Relaxed structures: AsOF

One point defect at a time was put into AsOF: O vacancy; F vacancy; As vacancy. The perfect cell has 24 atoms. Its lattice was held, and the atoms relaxed.

AsOF (Pna21), relaxed in r2SCAN+D3(BJ) (our DFT code):
{"group": "Pna2_1", "cell": {"a": 5.961, "b": 7.775, "c": 4.326}, "sites": [["As", "4a", 0.1709, 0.0696, 0.993], ["F", "4a", 0.0965, 0.254, 0.2091], ["O", "4a", 0.0928, 0.924, 0.2895]]}

AsOF (Pna21), relaxed in rVV10 (our DFT code) (doubtful: it relaxed to a cell whose proportions differ from the given one's by over 8%):
{"group": "Pna2_1", "cell": {"a": 6.103, "b": 7.31, "c": 4.45}, "sites": [["As", "4a", 0.1709, 0.0762, 0.9938], ["F", "4a", 0.0895, 0.2774, 0.2132], ["O", "4a", 0.0914, 0.9154, 0.2845]]}

AsOF (Pna21), relaxed in LDA (CP2K):
{"group": "Pna2_1", "cell": {"a": 5.82, "b": 7.138, "c": 4.162}, "sites": [["As", "4a", 0.1726, 0.0856, 0.9762], ["F", "4a", 0.0758, 0.2802, 0.2236], ["O", "4a", 0.1138, 0.921, 0.2917]]}

A neutral O vacancy in AsOF (Pna21), 24-atom cell, relaxed in r2SCAN+D3(BJ) (our DFT code):
23
Lattice="-5.9612 0 -4.3262 5.9612 0 -4.3262 0 -7.7753 -4.3262" pbc="T T T"
O -0.426 -7.093 -9.462
As -4.983 -7.254 -8.675
As -1.77 -4.471 -8.657
As 0.761 -7.551 -8.173
F 3.408 -5.822 -7.973
F -5.42 -5.783 -7.802
F -2.221 -5.859 -7.643
F 0.69 -5.942 -7.435
O -2.298 -3.292 -7.444
O 3.448 -3.282 -7.441
O 0.557 -0.572 -7.343
As -3.97 -3.273 -6.764
As 1.978 -3.496 -6.431
As -0.976 -0.408 -6.415
F -3.649 -1.704 -5.997
F 2.356 -2.071 -5.469
F -0.615 -1.853 -5.444
O -3.666 -4.242 -5.326
O -0.611 -7.25 -5.181
O 2.649 -4.633 -5.241
As -2.082 -4.346 -4.471
As -1.143 -0.467 -2.234
F -0.447 -1.983 -1.595

A neutral O vacancy in AsOF (Pna21), 24-atom cell, relaxed in rVV10 (our DFT code) (doubtful: it relaxed to a cell whose proportions differ from the given one's by over 8%):
23
Lattice="-6.1027 0 -4.4505 6.1027 0 -4.4505 0 -7.3104 -4.4505" pbc="T T T"
O -0.437 -6.625 -9.79
As -5.061 -6.802 -8.902
As -1.818 -4.223 -8.908
As 0.796 -7.063 -8.47
F 3.46 -5.639 -8.138
F -5.576 -5.306 -7.981
F -2.316 -5.667 -7.871
F 0.647 -5.408 -7.701
O 3.498 -3 -7.67
O -2.349 -3.037 -7.641
O 0.557 -0.657 -7.589
As -4.072 -3.055 -6.943
As 2.009 -3.213 -6.599
As -1.003 -0.462 -6.621
F -3.763 -1.4 -6.178
F -0.596 -1.918 -5.565
F 2.431 -1.763 -5.585
O -3.761 -4.035 -5.474
O -0.548 -6.758 -5.375
O 2.703 -4.394 -5.397
As -2.145 -4.131 -4.566
As -1.123 -0.493 -2.304
F -0.396 -2.059 -1.618

A neutral O vacancy in AsOF (Pna21), 24-atom cell, relaxed in LDA (CP2K):
23
Lattice="-5.8203 0 -4.1615 5.8203 0 -4.1615 0 -7.1381 -4.1615" pbc="T T T"
O -0.603 -6.448 -9.167
As -4.754 -6.578 -8.364
As -1.65 -4.173 -8.316
As 0.711 -6.945 -7.971
F 3.221 -5.509 -7.67
F -5.33 -5.135 -7.434
F -2.198 -5.513 -7.187
O 3.475 -2.962 -7.182
F 0.604 -5.338 -7.14
O -2.176 -2.94 -7.111
O 0.685 -0.6 -7.041
As -3.941 -2.897 -6.598
As -0.981 -0.487 -6.309
As 1.942 -3.166 -6.226
F -3.609 -1.263 -5.823
F 5.484 -2.039 -5.589
F -0.526 -1.838 -5.154
F 2.368 -1.786 -5.161
O -3.722 -3.84 -5.115
O -0.583 -6.633 -4.964
O 2.578 -4.353 -5.028
As -2.043 -4.069 -4.412
As -1.125 -0.541 -2.161

A neutral F vacancy in AsOF (Pna21), 24-atom cell, spin-polarized, relaxed in r2SCAN+D3(BJ) (our DFT code):
23
Lattice="-5.9612 0 -4.3262 5.9612 0 -4.3262 0 -7.7753 -4.3262" pbc="T T T"
O -0.445 -7.118 -9.556
As -5.179 -7.116 -8.693
As -2.002 -4.423 -8.733
As 1.109 -7.227 -8.643
F -2.474 -5.88 -7.858
F 0.668 -5.788 -7.706
F 3.727 -5.878 -7.601
O 0.368 -0.586 -7.463
O -2.407 -3.335 -7.386
O 3.56 -3.308 -7.397
As 1.953 -3.285 -6.575
As -3.937 -3.497 -6.457
As -1.073 -0.514 -6.413
F 5.382 -2.011 -5.659
F 2.402 -1.823 -5.689
F -3.581 -2.063 -5.52
F -0.559 -1.947 -5.501
O -0.735 -7.201 -5.353
O -3.363 -4.63 -5.212
O 2.357 -4.372 -5.235
As -1.84 -4.47 -4.276
O 0.605 -0.599 -3.072
As -1.033 -0.613 -2.31

A neutral F vacancy in AsOF (Pna21), 24-atom cell, spin-polarized, relaxed in rVV10 (our DFT code) (doubtful: it relaxed to a cell whose proportions differ from the given one's by over 8%):
23
Lattice="-6.1027 0 -4.4505 6.1027 0 -4.4505 0 -7.3104 -4.4505" pbc="T T T"
O -0.43 -6.634 -9.87
As -2.057 -4.184 -8.994
As 1.138 -6.745 -8.886
As -5.263 -6.644 -8.896
F -2.554 -5.683 -8.077
F 0.627 -5.25 -7.942
F 3.729 -5.702 -7.81
O 0.367 -0.65 -7.7
O -2.469 -3.051 -7.631
O 3.608 -3.056 -7.63
As 1.971 -3.035 -6.756
As -4.025 -3.231 -6.654
As -1.087 -0.554 -6.591
F 5.532 -2.026 -5.789
F 2.484 -1.529 -5.841
F -3.63 -1.772 -5.667
F -0.526 -2.022 -5.626
O -0.688 -6.661 -5.503
O -3.431 -4.417 -5.41
O 2.394 -4.152 -5.39
As -1.899 -4.255 -4.391
O 0.609 -0.611 -3.17
As -1.05 -0.576 -2.344

A neutral F vacancy in AsOF (Pna21), 24-atom cell, spin-polarized, relaxed in LDA (CP2K):
23
Lattice="-5.8203 0 -4.1615 5.8203 0 -4.1615 0 -7.1381 -4.1615" pbc="T T T"
O -0.549 -6.534 -9.137
As -1.967 -4.135 -8.457
As 1.105 -6.57 -8.338
F -2.569 -5.547 -7.509
F 3.508 -5.614 -7.26
F 0.558 -5.156 -7.328
O 0.5 -0.486 -7.184
O 3.602 -3.051 -7.106
O -2.263 -2.986 -7.1
As 1.901 -2.9 -6.426
As -3.876 -3.051 -6.25
As -1.037 -0.586 -6.235
F 2.466 -1.453 -5.479
F -0.368 -2.002 -5.289
F 5.305 -1.998 -5.318
O -0.851 -6.553 -5.173
F -3.375 -1.704 -5.185
O -3.42 -4.292 -5.024
O 2.176 -3.982 -5.026
As 0.752 -6.349 -4.292
As -1.786 -4.254 -4.196
O 0.7 -0.625 -2.905
As -1.032 -0.672 -2.282
